WMn4Co10Ge5 (R-3m)

The starting structure is that of CrMn4Co10Ge5 (R-3m), with Cr replaced by W.

VASP relaxed the atoms and the lattice in PBE, with PBE PAW potentials (Mn_pv, Co, Ge_d, W_sv), a 520 eV cutoff, Gaussian smearing of 0.1 eV and 7×7×7 k-points along the computed cell's own vectors. The spins are collinear and spin–orbit coupling is left out, so no moment has an orbital part. An atom's moment is the part within a sphere round it, so the atoms' moments needn't add up to the cell's. In a test, such moments on V to Ni lay typically 0.2 to 0.4 μB from measured ordered moments.

Computing times, on virtual CPUs of a shared Intel Xeon server
Method | k-points | Work | Runs | Total CPU time
PBE (VASP) | 7×7×7 | 1 cell of 20 atoms, relaxed | 5 | 25 h
A total includes any relaxation, mostly from another method's geometry, and further runs for band edges, spin states, other properties or references, whose cells and meshes can differ.

The PBE formation energy is against the pure elements, each relaxed by the same method, and has no fitted corrections. In a test on known compounds, such values lay typically 0.05 eV per atom from measured enthalpies, and over 0.18 in one case of ten. It doesn't show whether the crystal is stable against other compounds.

The crystal is trigonal, R-3m (No. 166, hexagonal axes), with a = 4.087 Å, c = 50.078 Å. These and the sites are of the conventional cell, and the computed one has 20 atoms.

Element | Site | Position | Spin moment in PBE (μB)
Mn | 6c | 0, 0, 0.4013 | 3.22
Mn | 6c | 0, 0, 0.1996 | 3.13
Co | 6c | 0, 0, 0.0504 | 1.13
Co | 6c | 0, 0, 0.1502 | 1.03
Co | 6c | 0, 0, 0.4504 | 1.03
Co | 6c | 0, 0, 0.3505 | 1.06
Co | 6c | 0, 0, 0.2494 | 1.15
Ge | 6c | 0, 0, 0.2981 | −0.01
Ge | 3b | 0, 0, 1/2 | −0.05
Ge | 6c | 0, 0, 0.1011 | −0.04
W | 3a | 0, 0, 0 | 0.32

Net spin moment of the 20-atom cell: PBE gives 23.79 μB
Formation energy: PBE gives −0.176 eV/atom
Volume: PBE gives 12.08 Å³ per atom

In PBE the state given has parallel spins, and no gap or one of under 0.1 eV. Its spins started with sizes of 4 μB on Mn and 2.5 μB on Co. The crystal was first relaxed from a start with parallel spins, and two other patterns of signs were then tried at that geometry. Both ended with much the same moments as the first. An order that wasn't tried may lie lower. The relaxation kept the symmetry of the atoms and their starting spins. Any distortions of under 0.02 Å were then averaged out.